Relaxed structures: Ga5AlSb6

The amount of Si in Ga5AlSb6 was varied, by putting it in place of one Sb atom (next to 1 Al and 3 Ga) in cells of 24 and 12 atoms. In each cell the atoms and the lattice relaxed.

Ga5AlSb6 (C222), relaxed in PBEsol (VASP):
{"group": "C222", "cell": {"a": 6.124, "b": 18.348, "c": 6.124}, "sites": [["Al", "2d", 0, 0, 0.5], ["Ga", "2b", 0, 0.5, 0], ["Ga", "4g", 0, 0.1672, 0], ["Ga", "4h", 0, 0.3333, 0.5], ["Sb", "4k", 0.25, 0.25, 0.749], ["Sb", "8l", 0.2489, 0.4162, 0.2486]]}

Si substituting for Sb (next to 1 Al and 3 Ga) in Ga5AlSb6 (C222), 8.33% Si, relaxed in PBEsol (VASP):
24
Lattice="6.088 0.0018 6.057 -6.0842 0.0034 6.0532 3.0442 -9.1094 -0.003" pbc="T T T"
Sb 1.545 -4.519 1.552
Ga 0.008 -6.088 3.011
Ga 2.93 -2.903 3.148
Al 0.098 -0.121 3.127
Sb 1.548 -7.609 4.531
Sb 4.536 -4.522 4.517
Si 1.528 -1.523 4.545
Sb -1.483 -4.543 4.554
Ga 0.119 -2.914 5.934
Ga 2.926 -0.128 5.932
Ga -3.041 -6.06 6.072
Ga 3.048 -6.064 6.064
Ga 6.072 -3.045 6.072
Ga -3.022 -0.002 6.071
Sb 4.597 -7.619 7.528
Sb 1.508 -4.516 7.543
Sb -1.525 -7.61 7.584
Sb -1.523 -1.571 7.56
Sb 4.555 -1.482 7.554
Al 3.026 -9.101 9.072
Ga -0.003 -6.049 9.07
Ga 3.067 -3.043 9.074
Sb 1.487 -7.585 10.625
Sb 1.535 -1.523 10.606

Si substituting for Sb (next to 1 Al and 3 Ga) in Ga5AlSb6 (C222), 16.7% Si, relaxed in PBEsol (VASP):
12
Lattice="-6.0385 0.002 -0.0007 -0.0007 -0.0047 -6.0089 -3.0163 -9.0453 -0.0074" pbc="T T T"
Ga -3.016 -6.025 -5.984
Sb -7.533 -7.597 -4.525
Sb -4.524 -4.46 -4.502
Sb -1.518 -1.526 -4.52
Ga -6.037 -6.031 -3.037
Ga -3.115 -2.896 -2.895
Al -5.959 -0.112 -2.908
Sb -4.535 -7.559 -1.493
Sb -1.504 -4.491 -1.511
Si -4.519 -1.518 -1.495
Ga -5.94 -2.9 -0.111
Ga -3.117 -0.127 -0.11
